Crystal record: BaSrSb (Imm2)

This crystal was built from BaSrBi (Imm2; itself made from Sr2Bi by substitution) by replacing Bi by Sb.

Structure relaxed by PBE in the program VASP. Relaxed separately: the machine-learned potential MACE-MPA-0.

Computing times, on virtual CPUs of a shared server
Method | k-points | One run
PBE (VASP) | 8×8×8 | 3.6 min on 4 CPUs
MACE-MPA-0 | n/a | under 1 s on 1 CPU
One run is the wall time to compute the 6-atom cell from scratch, at fixed geometry with those k-points, plus any analysis of its bands, orbitals and charges, which differs between methods.

The density of states is a broadened average over interpolated bands, and can be 20% or more from the value at the Fermi level itself.

The crystal is orthorhombic (Imm2). Its primitive cell in extended XYZ format, in Å:
6
Lattice="5.2297 0 0 0 0 -5.1693 2.6149 9.1998 2.5846" pbc="T T T"
Sr 5.23 0.047 -2.585
Sr 2.615 3.283 -2.585
Ba 2.615 0.01 0
Ba 5.23 5.891 0
Sb 2.615 6.718 -2.585
Sb 5.23 2.451 0

At 0 K, MACE-MPA-0 finds no imaginary vibration in a supercell of 24 atoms.

Property | Method and value
Formation energy (eV/atom) | PBE gives −0.841, MACE-MPA-0 gives −0.836
Volume per atom (Å³) | PBE gives 41.45, MACE-MPA-0 gives 40.68
Bulk modulus (GPa) | MACE-MPA-0 gives 26
Density of states at E_F (states/eV per atom) | PBE gives 0.46

It has no band gap in PBE, and the states at the Fermi level are mainly Ba d and Sr d.